Relaxed structures: CsTlCu2Cl4

Films of CsTlCu2Cl4 with (100) faces were cut to different thicknesses. Each has the bulk's composition, and bare surfaces. Indices refer to the conventional cell of the ordered crystal (I222). The in-plane lattice was held at the bulk's, and all atoms relaxed.

The (100) surface of CsTlCu2Cl4 (I222), 7.4 Å film, relaxed in r2SCAN:
16
Lattice="8.0202 0 0 0 8.1379 0 0 0 19.6747" pbc="T T F"
Cl 2.046 1.319 6.699
Cl 5.974 6.819 6.699
Cs 4.01 4.069 7.75
Cu 0.295 1.293 7.873
Cu 7.725 6.845 7.873
Tl 4.01 0 8.729
Cl 6.646 1.787 9.088
Cl 1.374 6.351 9.088
Cl 2.636 2.282 10.587
Cl 5.384 5.856 10.587
Tl 0 4.069 10.945
Cu 4.305 2.776 11.802
Cu 3.715 5.362 11.802
Cs 0 0 11.924
Cl 6.056 2.75 12.976
Cl 1.964 5.388 12.976

The (100) surface of CsTlCu2Cl4 (I222), 7.4 Å film, relaxed in PBEsol:
16
Lattice="7.9336 0 0 0 8.1031 0 0 0 19.6747" pbc="T T F"
Cl 2.084 1.325 6.762
Cl 5.85 6.778 6.762
Cs 3.967 4.052 7.832
Cu 0.325 1.271 7.896
Cu 7.609 6.832 7.896
Tl 3.967 0 8.785
Cl 6.582 1.761 9.074
Cl 1.351 6.342 9.074
Cl 2.616 2.291 10.601
Cl 5.318 5.813 10.601
Tl 0 4.052 10.89
Cs 0 0 11.843
Cu 4.291 2.781 11.778
Cu 3.642 5.322 11.778
Cl 6.051 2.727 12.913
Cl 1.883 5.376 12.913

The (100) surface of CsTlCu2Cl4 (I222), 7.4 Å film, relaxed in HSE06:
16
Lattice="7.9962 0 0 0 8.7384 0 0 0 19.6747" pbc="T T F"
Cl 2.211 1.703 6.695
Cl 5.785 7.035 6.695
Cu 0.389 1.809 7.76
Cu 7.607 6.93 7.76
Cs 3.998 4.369 7.985
Tl 3.998 0 8.566
Cl 6.621 2.028 8.92
Cl 1.375 6.711 8.92
Cl 2.623 2.342 10.754
Cl 5.373 6.397 10.754
Tl 0 4.369 11.109
Cs 0 0 11.69
Cu 4.387 2.56 11.915
Cu 3.609 6.178 11.915
Cl 6.209 2.666 12.98
Cl 1.787 6.073 12.98

The (100) surface of CsTlCu2Cl4 (I222), 11.1 Å film, relaxed in r2SCAN:
24
Lattice="8.0202 0 0 0 8.1379 0 0 0 23.3582" pbc="T T F"
Cl 2.03 1.141 6.785
Cl 5.991 6.997 6.785
Cs 4.01 4.069 7.54
Cu 0.265 1.299 7.947
Cu 7.755 6.839 7.947
Tl 4.01 0 8.857
Cl 6.644 1.97 9.129
Cl 1.377 6.168 9.129
Cl 2.42 2.503 10.316
Cl 5.6 5.635 10.316
Cs 0 0 11.679
Cu 4.01 2.753 11.679
Tl 0 4.069 11.679
Cu 4.01 5.385 11.679
Cl 5.6 2.503 13.042
Cl 2.42 5.635 13.042
Cl 1.377 1.97 14.229
Cl 6.644 6.168 14.229
Tl 4.01 0 14.501
Cu 7.755 1.299 15.411
Cu 0.265 6.839 15.411
Cs 4.01 4.069 15.818
Cl 5.991 1.141 16.574
Cl 2.03 6.997 16.574

The (100) surface of CsTlCu2Cl4 (I222), 11.1 Å film, relaxed in PBEsol:
24
Lattice="7.9336 0 0 0 8.1031 0 0 0 23.3582" pbc="T T F"
Cl 2.038 1.162 6.866
Cl 5.895 6.941 6.866
Cs 3.967 4.052 7.652
Cu 0.278 1.282 8.012
Cu 7.655 6.821 8.012
Tl 3.967 0 8.907
Cl 6.569 1.932 9.17
Cl 1.365 6.171 9.17
Cl 2.38 2.493 10.337
Cl 5.554 5.61 10.337
Cs 0 0 11.679
Cu 3.967 2.752 11.679
Tl 0 4.052 11.679
Cu 3.967 5.351 11.679
Cl 5.554 2.493 13.021
Cl 2.38 5.61 13.021
Cl 1.365 1.932 14.188
Cl 6.569 6.171 14.188
Tl 3.967 0 14.451
Cu 7.655 1.282 15.347
Cu 0.278 6.821 15.347
Cs 3.967 4.052 15.706
Cl 5.895 1.162 16.492
Cl 2.038 6.941 16.492

The (100) surface of CsTlCu2Cl4 (I222), 11.1 Å film, relaxed in HSE06:
24
Lattice="7.9962 0 0 0 8.7384 0 0 0 23.3582" pbc="T T F"
Cl 2.096 1.631 6.612
Cl 5.9 7.107 6.612
Cs 3.998 4.369 7.698
Cu 0.319 1.789 7.763
Cu 7.677 6.949 7.763
Tl 3.998 0 8.409
Cl 6.577 2.061 8.966
Cl 1.419 6.677 8.966
Cl 2.343 2.519 10.373
Cl 5.653 6.219 10.373
Cs 0 0 11.679
Cu 3.998 2.59 11.679
Tl 0 4.369 11.679
Cu 3.998 6.149 11.679
Cl 5.653 2.519 12.985
Cl 2.343 6.219 12.985
Cl 1.419 2.061 14.393
Cl 6.577 6.677 14.393
Tl 3.998 0 14.949
Cu 7.677 1.789 15.596
Cu 0.319 6.949 15.596
Cs 3.998 4.369 15.66
Cl 5.9 1.631 16.747
Cl 2.096 7.107 16.747

The (100) surface of CsTlCu2Cl4 (I222), 14.7 Å film, relaxed in r2SCAN:
32
Lattice="8.0202 0 0 0 8.1379 0 0 0 27.0417" pbc="T T F"
Cl 1.794 1.405 6.58
Cl 6.226 6.733 6.58
Cs 4.01 4.069 7.709
Cu 0.133 1.35 7.878
Cu 7.887 6.788 7.878
Tl 4.01 0 8.299
Cl 6.535 1.89 9.153
Cl 1.485 6.248 9.153
Cl 2.551 1.986 10.293
Cl 5.47 6.152 10.293
Tl 0 4.069 11.104
Cs 0 0 11.774
Cu 3.896 1.393 11.82
Cu 4.125 6.745 11.82
Cl 5.335 1.385 13.368
Cl 2.685 6.753 13.368
Cl 1.325 2.684 13.673
Cl 6.695 5.454 13.673
Cu 7.906 2.676 15.221
Cu 0.115 5.461 15.221
Cs 4.01 4.069 15.268
Tl 4.01 0 15.937
Cl 6.561 2.083 16.748
Cl 1.46 6.055 16.748
Cl 2.525 2.179 17.889
Cl 5.495 5.959 17.889
Tl 0 4.069 18.743
Cu 4.143 2.719 19.164
Cu 3.877 5.419 19.164
Cs 0 0 19.333
Cl 5.804 2.664 20.462
Cl 2.216 5.474 20.462

The (100) surface of CsTlCu2Cl4 (I222), 14.7 Å film, relaxed in PBEsol:
32
Lattice="7.9336 0 0 0 8.1031 0 0 0 27.0417" pbc="T T F"
Cl 1.823 1.405 6.703
Cl 6.111 6.698 6.703
Cs 3.967 4.052 7.868
Cu 0.162 1.323 7.978
Cu 7.771 6.781 7.978
Tl 3.967 0 8.427
Cl 6.477 1.86 9.225
Cl 1.456 6.243 9.225
Cl 2.507 1.967 10.368
Cl 5.427 6.137 10.368
Tl 0 4.052 11.093
Cs 0 0 11.823
Cu 3.83 1.334 11.879
Cu 4.103 6.769 11.879
Cl 5.268 1.334 13.411
Cl 2.666 6.769 13.411
Cl 1.301 2.718 13.63
Cl 6.632 5.385 13.63
Cu 7.797 2.718 15.163
Cs 3.967 4.052 15.218
Cu 0.136 5.385 15.163
Tl 3.967 0 15.949
Cl 6.474 2.085 16.674
Cl 1.46 6.018 16.674
Cl 2.51 2.191 17.816
Cl 5.423 5.912 17.816
Tl 0 4.052 18.615
Cu 4.129 2.729 19.064
Cu 3.805 5.374 19.064
Cs 0 0 19.173
Cl 5.79 2.646 20.338
Cl 2.144 5.457 20.338

The (100) surface of CsTlCu2Cl4 (I222), 18.4 Å film, relaxed in r2SCAN:
40
Lattice="8.0202 0 0 0 8.1379 0 0 0 30.7252" pbc="T T F"
Cl 2.02 1.128 6.721
Cl 6 7.01 6.721
Cs 4.01 4.069 7.459
Cu 0.266 1.3 7.894
Cu 7.754 6.838 7.894
Tl 4.01 0 8.814
Cl 6.658 1.991 9.083
Cl 1.362 6.147 9.083
Cl 2.496 2.519 10.245
Cl 5.524 5.619 10.245
Tl 0 4.069 11.441
Cs 0 0 11.644
Cu 3.994 2.278 11.697
Cu 4.026 5.86 11.697
Cl 5.499 1.878 13.107
Cl 2.521 6.26 13.107
Cl 1.445 2.361 13.85
Cl 6.575 5.777 13.85
Tl 4.01 0 15.363
Cu 0 2.701 15.363
Cs 4.01 4.069 15.363
Cu 0 5.437 15.363
Cl 6.575 2.361 16.875
Cl 1.445 5.777 16.875
Cl 2.521 1.878 17.618
Cl 5.499 6.26 17.618
Cu 4.026 2.278 19.028
Cu 3.994 5.86 19.028
Cs 0 0 19.081
Tl 0 4.069 19.284
Cl 5.524 2.519 20.48
Cl 2.496 5.619 20.48
Cl 1.362 1.991 21.642
Cl 6.658 6.147 21.642
Tl 4.01 0 21.911
Cu 7.754 1.3 22.831
Cu 0.266 6.838 22.831
Cs 4.01 4.069 23.267
Cl 6 1.128 24.004
Cl 2.02 7.01 24.004

The (100) surface of CsTlCu2Cl4 (I222), 18.4 Å film, relaxed in PBEsol:
40
Lattice="7.9336 0 0 0 8.1031 0 0 0 30.7252" pbc="T T F"
Cl 1.993 1.168 6.859
Cl 5.941 6.935 6.859
Cs 3.967 4.052 7.678
Cu 0.255 1.289 8.032
Cu 7.679 6.814 8.032
Tl 3.967 0 8.89
Cl 6.567 1.955 9.214
Cl 1.366 6.148 9.214
Cl 2.446 2.43 10.343
Cl 5.488 5.673 10.343
Tl 0 4.052 11.462
Cs 0 0 11.736
Cu 3.919 2.151 11.791
Cu 4.015 5.952 11.791
Cl 5.426 1.813 13.189
Cl 2.508 6.29 13.189
Cl 1.409 2.412 13.836
Cl 6.524 5.691 13.836
Tl 3.967 0 15.363
Cu 0 2.741 15.363
Cs 3.967 4.052 15.363
Cu 0 5.362 15.363
Cl 6.524 2.412 16.889
Cl 1.409 5.691 16.889
Cl 2.508 1.813 17.536
Cl 5.426 6.29 17.536
Cu 4.015 2.151 18.934
Cu 3.919 5.952 18.934
Cs 0 0 18.989
Tl 0 4.052 19.264
Cl 5.488 2.43 20.382
Cl 2.446 5.673 20.382
Cl 1.366 1.955 21.511
Cl 6.567 6.148 21.511
Tl 3.967 0 21.835
Cu 7.679 1.289 22.693
Cu 0.255 6.814 22.693
Cs 3.967 4.052 23.047
Cl 5.941 1.168 23.866
Cl 1.993 6.935 23.866
